Relaxed structures: Hg2Zn3S3Se2

In Hg2Zn3S3Se2, every Hg atom was replaced by Mg, Cd or Pb. Each began in the structure of Hg2Zn3S3Se2, and the atoms and the lattice relaxed within its symmetry.

Hg2Zn3S3Se2 (R3m), relaxed in vdW-DF3-opt2 (Quantum ESPRESSO):
{"group": "R3m", "cell": {"a": 3.99, "c": 50.645}, "sites": [["Hg", "3a", 0, 0, 0.5311], ["Hg", "3a", 0, 0, 0.7278], ["S", "3a", 0, 0, 0.4814], ["S", "3a", 0, 0, 0.6781], ["S", "3a", 0, 0, 0.9517], ["Se", "3a", 0, 0, 0.0864], ["Se", "3a", 0, 0, 0.2231], ["Zn", "3a", 0, 0, 0.1346], ["Zn", "3a", 0, 0, 0.2713], ["Zn", "3a", 0, 0, 0.9978]]}

Hg2Zn3S3Se2 (R3m), relaxed in r2SCAN+rVV10+SOC (our DFT code):
{"group": "R3m", "cell": {"a": 3.964, "c": 50.122}, "sites": [["Hg", "3a", 0, 0, 0.5312], ["Hg", "3a", 0, 0, 0.728], ["S", "3a", 0, 0, 0.4815], ["S", "3a", 0, 0, 0.6783], ["S", "3a", 0, 0, 0.9516], ["Se", "3a", 0, 0, 0.0862], ["Se", "3a", 0, 0, 0.2227], ["Zn", "3a", 0, 0, 0.1347], ["Zn", "3a", 0, 0, 0.2711], ["Zn", "3a", 0, 0, 0.998]]}

Hg2Zn3S3Se2 (R3m), relaxed in HISS+SOC (our DFT code):
{"group": "R3m", "cell": {"a": 3.991, "c": 49.879}, "sites": [["Hg", "3a", 0, 0, 0.5316], ["Hg", "3a", 0, 0, 0.7287], ["S", "3a", 0, 0, 0.4816], ["S", "3a", 0, 0, 0.6787], ["S", "3a", 0, 0, 0.9514], ["Se", "3a", 0, 0, 0.0857], ["Se", "3a", 0, 0, 0.2219], ["Zn", "3a", 0, 0, 0.1347], ["Zn", "3a", 0, 0, 0.2709], ["Zn", "3a", 0, 0, 0.9982]]}

Hg2Zn3S3Se2 (R3m), relaxed in LDA (CP2K):
{"group": "R3m", "cell": {"a": 3.93, "c": 49.639}, "sites": [["Hg", "3a", 0, 0, 0.272], ["Hg", "3a", 0, 0, 0.4688], ["S", "3a", 0, 0, 0.0485], ["S", "3a", 0, 0, 0.3219], ["S", "3a", 0, 0, 0.5187], ["Se", "3a", 0, 0, 0.7771], ["Se", "3a", 0, 0, 0.9138], ["Zn", "3a", 0, 0, 0.0021], ["Zn", "3a", 0, 0, 0.7287], ["Zn", "3a", 0, 0, 0.8653]]}

Mg2Zn3S3Se2 (R3m), relaxed in r2SCAN (our DFT code):
{"group": "R3m", "cell": {"a": 3.952, "c": 48.924}, "sites": [["Mg", "3a", 0, 0, 0.2697], ["Mg", "3a", 0, 0, 0.4675], ["S", "3a", 0, 0, 0.049], ["S", "3a", 0, 0, 0.3199], ["S", "3a", 0, 0, 0.5177], ["Se", "3a", 0, 0, 0.7801], ["Se", "3a", 0, 0, 0.9157], ["Zn", "3a", 0, 0, 0.0013], ["Zn", "3a", 0, 0, 0.7301], ["Zn", "3a", 0, 0, 0.8657]]}

Mg2Zn3S3Se2 (R3m), relaxed in PBEsol (our DFT code):
{"group": "R3m", "cell": {"a": 3.927, "c": 48.827}, "sites": [["Mg", "3a", 0, 0, 0.5324], ["Mg", "3a", 0, 0, 0.73], ["S", "3a", 0, 0, 0.4822], ["S", "3a", 0, 0, 0.6798], ["S", "3a", 0, 0, 0.951], ["Se", "3a", 0, 0, 0.0846], ["Se", "3a", 0, 0, 0.2203], ["Zn", "3a", 0, 0, 0.1344], ["Zn", "3a", 0, 0, 0.2702], ["Zn", "3a", 0, 0, 0.9986]]}

Mg2Zn3S3Se2 (R3m), relaxed in vdW-DF3-opt2 (Quantum ESPRESSO):
{"group": "R3m", "cell": {"a": 3.952, "c": 48.992}, "sites": [["Mg", "3a", 0, 0, 0.2699], ["Mg", "3a", 0, 0, 0.4676], ["S", "3a", 0, 0, 0.049], ["S", "3a", 0, 0, 0.3199], ["S", "3a", 0, 0, 0.5176], ["Se", "3a", 0, 0, 0.7801], ["Se", "3a", 0, 0, 0.9157], ["Zn", "3a", 0, 0, 0.0013], ["Zn", "3a", 0, 0, 0.73], ["Zn", "3a", 0, 0, 0.8657]]}

Mg2Zn3S3Se2 (R3m), relaxed in r2SCAN+rVV10+SOC (our DFT code):
{"group": "R3m", "cell": {"a": 3.936, "c": 48.78}, "sites": [["Mg", "3a", 0, 0, 0.2698], ["Mg", "3a", 0, 0, 0.4676], ["S", "3a", 0, 0, 0.049], ["S", "3a", 0, 0, 0.3199], ["S", "3a", 0, 0, 0.5177], ["Se", "3a", 0, 0, 0.78], ["Se", "3a", 0, 0, 0.9156], ["Zn", "3a", 0, 0, 0.0014], ["Zn", "3a", 0, 0, 0.73], ["Zn", "3a", 0, 0, 0.8657]]}

Mg2Zn3S3Se2 (R3m), relaxed in HISS+SOC (our DFT code):
{"group": "R3m", "cell": {"a": 3.947, "c": 48.892}, "sites": [["Mg", "3a", 0, 0, 0.2697], ["Mg", "3a", 0, 0, 0.4676], ["S", "3a", 0, 0, 0.049], ["S", "3a", 0, 0, 0.3198], ["S", "3a", 0, 0, 0.5176], ["Se", "3a", 0, 0, 0.7802], ["Se", "3a", 0, 0, 0.9157], ["Zn", "3a", 0, 0, 0.0013], ["Zn", "3a", 0, 0, 0.7301], ["Zn", "3a", 0, 0, 0.8657]]}

Mg2Zn3S3Se2 (R3m), relaxed in LDA (CP2K):
{"group": "R3m", "cell": {"a": 3.899, "c": 48.539}, "sites": [["Mg", "3a", 0, 0, 0.27], ["Mg", "3a", 0, 0, 0.4676], ["S", "3a", 0, 0, 0.049], ["S", "3a", 0, 0, 0.3206], ["S", "3a", 0, 0, 0.5181], ["Se", "3a", 0, 0, 0.7795], ["Se", "3a", 0, 0, 0.9153], ["Zn", "3a", 0, 0, 0.0015], ["Zn", "3a", 0, 0, 0.7296], ["Zn", "3a", 0, 0, 0.8655]]}

Cd2Zn3S3Se2 (R3m), relaxed in r2SCAN (our DFT code):
{"group": "R3m", "cell": {"a": 3.991, "c": 50.05}, "sites": [["Cd", "3a", 0, 0, 0.271], ["Cd", "3a", 0, 0, 0.468], ["S", "3a", 0, 0, 0.0487], ["S", "3a", 0, 0, 0.3215], ["S", "3a", 0, 0, 0.5185], ["Se", "3a", 0, 0, 0.7779], ["Se", "3a", 0, 0, 0.9143], ["Zn", "3a", 0, 0, 0.0021], ["Zn", "3a", 0, 0, 0.7291], ["Zn", "3a", 0, 0, 0.8655]]}

Cd2Zn3S3Se2 (R3m), relaxed in PBEsol (our DFT code):
{"group": "R3m", "cell": {"a": 3.962, "c": 49.663}, "sites": [["Cd", "3a", 0, 0, 0.5319], ["Cd", "3a", 0, 0, 0.7289], ["S", "3a", 0, 0, 0.4815], ["S", "3a", 0, 0, 0.6785], ["S", "3a", 0, 0, 0.9512], ["Se", "3a", 0, 0, 0.0857], ["Se", "3a", 0, 0, 0.222], ["Zn", "3a", 0, 0, 0.1346], ["Zn", "3a", 0, 0, 0.2709], ["Zn", "3a", 0, 0, 0.998]]}

Cd2Zn3S3Se2 (R3m), relaxed in vdW-DF3-opt2 (Quantum ESPRESSO):
{"group": "R3m", "cell": {"a": 3.991, "c": 50.138}, "sites": [["Cd", "3a", 0, 0, 0.2712], ["Cd", "3a", 0, 0, 0.4681], ["S", "3a", 0, 0, 0.0487], ["S", "3a", 0, 0, 0.3216], ["S", "3a", 0, 0, 0.5185], ["Se", "3a", 0, 0, 0.7778], ["Se", "3a", 0, 0, 0.9142], ["Zn", "3a", 0, 0, 0.0021], ["Zn", "3a", 0, 0, 0.729], ["Zn", "3a", 0, 0, 0.8655]]}

Cd2Zn3S3Se2 (R3m), relaxed in r2SCAN+rVV10+SOC (our DFT code):
{"group": "R3m", "cell": {"a": 3.968, "c": 49.878}, "sites": [["Cd", "3a", 0, 0, 0.5319], ["Cd", "3a", 0, 0, 0.7288], ["S", "3a", 0, 0, 0.4815], ["S", "3a", 0, 0, 0.6785], ["S", "3a", 0, 0, 0.9513], ["Se", "3a", 0, 0, 0.0858], ["Se", "3a", 0, 0, 0.2222], ["Zn", "3a", 0, 0, 0.1345], ["Zn", "3a", 0, 0, 0.2709], ["Zn", "3a", 0, 0, 0.9979]]}

Cd2Zn3S3Se2 (R3m), relaxed in HISS+SOC (our DFT code):
{"group": "R3m", "cell": {"a": 3.989, "c": 49.848}, "sites": [["Cd", "3a", 0, 0, 0.5321], ["Cd", "3a", 0, 0, 0.7292], ["S", "3a", 0, 0, 0.4816], ["S", "3a", 0, 0, 0.6788], ["S", "3a", 0, 0, 0.9512], ["Se", "3a", 0, 0, 0.0855], ["Se", "3a", 0, 0, 0.2217], ["Zn", "3a", 0, 0, 0.1345], ["Zn", "3a", 0, 0, 0.2707], ["Zn", "3a", 0, 0, 0.998]]}

Pb2Zn3S3Se2 (R3m), unstable to distortion according to a learned potential, relaxed in PBEsol (our DFT code):
{"group": "R3m", "cell": {"a": 3.895, "c": 57.477}, "sites": [["Pb", "3a", 0, 0, 0.5345], ["Pb", "3a", 0, 0, 0.7274], ["S", "3a", 0, 0, 0.4776], ["S", "3a", 0, 0, 0.6708], ["S", "3a", 0, 0, 0.951], ["Se", "3a", 0, 0, 0.0896], ["Se", "3a", 0, 0, 0.23], ["Zn", "3a", 0, 0, 0.1342], ["Zn", "3a", 0, 0, 0.2748], ["Zn", "3a", 0, 0, 0.9935]]}

Pb2Zn3S3Se2 (R3m), unstable to distortion according to a learned potential, relaxed in vdW-DF3-opt2 (Quantum ESPRESSO):
{"group": "R3m", "cell": {"a": 3.92, "c": 57.806}, "sites": [["Pb", "3a", 0, 0, 0.5343], ["Pb", "3a", 0, 0, 0.7273], ["S", "3a", 0, 0, 0.4778], ["S", "3a", 0, 0, 0.671], ["S", "3a", 0, 0, 0.951], ["Se", "3a", 0, 0, 0.0895], ["Se", "3a", 0, 0, 0.2298], ["Zn", "3a", 0, 0, 0.1342], ["Zn", "3a", 0, 0, 0.2747], ["Zn", "3a", 0, 0, 0.9936]]}

Pb2Zn3S3Se2 (R3m), unstable to distortion according to a learned potential, relaxed in r2SCAN+rVV10+SOC (our DFT code):
{"group": "R3m", "cell": {"a": 3.896, "c": 58.022}, "sites": [["Pb", "3a", 0, 0, 0.5349], ["Pb", "3a", 0, 0, 0.7277], ["S", "3a", 0, 0, 0.4773], ["S", "3a", 0, 0, 0.6703], ["S", "3a", 0, 0, 0.9507], ["Se", "3a", 0, 0, 0.0896], ["Se", "3a", 0, 0, 0.2301], ["Zn", "3a", 0, 0, 0.1342], ["Zn", "3a", 0, 0, 0.275], ["Zn", "3a", 0, 0, 0.9934]]}

Pb2Zn3S3Se2 (R3m), unstable to distortion according to a learned potential, relaxed in HISS+SOC (our DFT code):
{"group": "R3m", "cell": {"a": 3.908, "c": 59.154}, "sites": [["Pb", "3a", 0, 0, 0.2714], ["Pb", "3a", 0, 0, 0.4641], ["S", "3a", 0, 0, 0.0497], ["S", "3a", 0, 0, 0.3306], ["S", "3a", 0, 0, 0.5233], ["Se", "3a", 0, 0, 0.7702], ["Se", "3a", 0, 0, 0.9109], ["Zn", "3a", 0, 0, 0.0066], ["Zn", "3a", 0, 0, 0.7244], ["Zn", "3a", 0, 0, 0.8655]]}

Pb2Zn3S3Se2 (R3m), unstable to distortion according to a learned potential, relaxed in LDA (CP2K):
{"group": "R3m", "cell": {"a": 3.847, "c": 57.017}, "sites": [["Pb", "3a", 0, 0, 0.2723], ["Pb", "3a", 0, 0, 0.4653], ["S", "3a", 0, 0, 0.049], ["S", "3a", 0, 0, 0.3292], ["S", "3a", 0, 0, 0.5224], ["Se", "3a", 0, 0, 0.7702], ["Se", "3a", 0, 0, 0.9105], ["Zn", "3a", 0, 0, 0.0065], ["Zn", "3a", 0, 0, 0.7253], ["Zn", "3a", 0, 0, 0.8659]]}

Pb2Zn3S3Se2 (R3m), held on the lattice of Hg2Zn3S3Se2, relaxed in r2SCAN (our DFT code):
{"group": "R3m", "cell": {"a": 3.992, "c": 50.405}, "sites": [["Pb", "3a", 0, 0, 0.5332], ["Pb", "3a", 0, 0, 0.7264], ["S", "3a", 0, 0, 0.4758], ["S", "3a", 0, 0, 0.6693], ["S", "3a", 0, 0, 0.9499], ["Se", "3a", 0, 0, 0.0895], ["Se", "3a", 0, 0, 0.2296], ["Zn", "3a", 0, 0, 0.137], ["Zn", "3a", 0, 0, 0.2772], ["Zn", "3a", 0, 0, 0.9954]]}

Pb2Zn3S3Se2 (R3m), held on the lattice of Hg2Zn3S3Se2, relaxed in PBEsol (our DFT code):
{"group": "R3m", "cell": {"a": 3.967, "c": 49.991}, "sites": [["Pb", "3a", 0, 0, 0.5327], ["Pb", "3a", 0, 0, 0.7263], ["S", "3a", 0, 0, 0.4753], ["S", "3a", 0, 0, 0.6692], ["S", "3a", 0, 0, 0.9498], ["Se", "3a", 0, 0, 0.0898], ["Se", "3a", 0, 0, 0.2296], ["Zn", "3a", 0, 0, 0.1376], ["Zn", "3a", 0, 0, 0.2775], ["Zn", "3a", 0, 0, 0.9956]]}

Pb2Zn3S3Se2 (R3m), held on the lattice of Hg2Zn3S3Se2, relaxed in vdW-DF3-opt2 (Quantum ESPRESSO):
{"group": "R3m", "cell": {"a": 3.991, "c": 50.643}, "sites": [["Pb", "3a", 0, 0, 0.2737], ["Pb", "3a", 0, 0, 0.4672], ["S", "3a", 0, 0, 0.05], ["S", "3a", 0, 0, 0.3306], ["S", "3a", 0, 0, 0.5244], ["Se", "3a", 0, 0, 0.7705], ["Se", "3a", 0, 0, 0.9103], ["Zn", "3a", 0, 0, 0.0044], ["Zn", "3a", 0, 0, 0.7228], ["Zn", "3a", 0, 0, 0.8628]]}

Pb2Zn3S3Se2 (R3m), held on the lattice of Hg2Zn3S3Se2, relaxed in r2SCAN+rVV10+SOC (our DFT code):
{"group": "R3m", "cell": {"a": 3.964, "c": 50.124}, "sites": [["Pb", "3a", 0, 0, 0.2736], ["Pb", "3a", 0, 0, 0.467], ["S", "3a", 0, 0, 0.0503], ["S", "3a", 0, 0, 0.3311], ["S", "3a", 0, 0, 0.5246], ["Se", "3a", 0, 0, 0.7703], ["Se", "3a", 0, 0, 0.9103], ["Zn", "3a", 0, 0, 0.0044], ["Zn", "3a", 0, 0, 0.7224], ["Zn", "3a", 0, 0, 0.8626]]}

Pb2Zn3S3Se2 (R3m), held on the lattice of Hg2Zn3S3Se2, relaxed in HISS+SOC (our DFT code):
{"group": "R3m", "cell": {"a": 3.991, "c": 49.879}, "sites": [["Pb", "3a", 0, 0, 0.5336], ["Pb", "3a", 0, 0, 0.7269], ["S", "3a", 0, 0, 0.4754], ["S", "3a", 0, 0, 0.669], ["S", "3a", 0, 0, 0.9495], ["Se", "3a", 0, 0, 0.0893], ["Se", "3a", 0, 0, 0.2293], ["Zn", "3a", 0, 0, 0.1373], ["Zn", "3a", 0, 0, 0.2776], ["Zn", "3a", 0, 0, 0.9955]]}

Pb2Zn3S3Se2 (R3m), held on the lattice of Hg2Zn3S3Se2, relaxed in LDA (CP2K):
{"group": "R3m", "cell": {"a": 3.93, "c": 49.64}, "sites": [["Pb", "3a", 0, 0, 0.2734], ["Pb", "3a", 0, 0, 0.4672], ["S", "3a", 0, 0, 0.0501], ["S", "3a", 0, 0, 0.3307], ["S", "3a", 0, 0, 0.5249], ["Se", "3a", 0, 0, 0.7708], ["Se", "3a", 0, 0, 0.9103], ["Zn", "3a", 0, 0, 0.0042], ["Zn", "3a", 0, 0, 0.7227], ["Zn", "3a", 0, 0, 0.8623]]}
